Computed properties of TaNb5Al7 (R3m)

TaNb5Al7 was modelled from Ta6Al7 (R-3m) by replacing 83.3% of the Ta by Nb in an ordered pattern.

Method
r2SCAN: meta-GGA DFT (VASP), gave the structure
PBEsol: plane-wave DFT (GPAW), relaxed for itself
SevenNet-l3i5: machine-learned potential, relaxed for itself

Computing times, on virtual CPUs of a shared Intel Xeon server
Method | k-points | One run
r2SCAN (VASP) | 8×8×8 | not given
PBEsol (GPAW) | 8×8×8 | 4.1 min on 8 CPUs
SevenNet-l3i5 | n/a | under 1 s on 1 CPU
PBEsol+DMFT (w2dynamics) | 8×8×8 | not given
One run is the wall time to compute the 13-atom cell from scratch, at fixed geometry with those k-points, plus any analysis of its bands, orbitals and charges, which differs between methods. DMFT's k-points and times are for primitive cells, which can have fewer atoms, and one run covers its bands and all the iterations of its loop.

The density of states is a broadened average over interpolated bands, and can be 20% or more from the value at the Fermi level itself. The k-mesh alone can make changes of about 3% in the density of states, so its trend here is hardly resolved.

Properties
Property | r2SCAN | PBEsol | SevenNet-l3i5
Formation energy (eV/atom) | −0.379 | −0.300 | −0.321
Volume per atom (Å³) | 16.22 | 16.05 | 16.56
Bulk modulus (GPa) | n/a | n/a | 158
Density of states within 0.4 eV of E_F (states/eV per atom) | 0.57 | 0.60 | n/a

It has no band gap in r2SCAN, and the states at the Fermi level are mainly Nb d. Dynamical mean-field theory (PBEsol+DMFT in w2dynamics; U = 3 eV and J = 0.48 eV on Nb d) describes the paramagnet at 600 K. Such results depend on U and J. The paramagnet is a Fermi liquid. It has a mass enhancement of 1.1 and no large unscreened d moment.

Stability
At 0 K, SevenNet-l3i5 finds no imaginary vibration in a supercell of 52 atoms.

Structure
The crystal is trigonal (R3m). Its primitive cell in POSCAR format:
TaNb5Al7
1.0
5.1524 0 0
2.5762 0 -4.4621
-2.5762 9.1742 1.4874
Al Nb Ta
7 5 1
Direct
0.9999 0.9999 0.9998
0.9094 0.416 0.2347
0.0906 0.5839 0.765
0.9094 0.9094 0.2347
0.0906 0.0906 0.765
0.416 0.9094 0.2347
0.5839 0.0906 0.765
0.1654 0.1654 0.4963
0.8341 0.8341 0.5023
0.3523 0.3523 0.0569
0.6476 0.6476 0.9428
0.5463 0.5463 0.6388
0.4546 0.4546 0.3639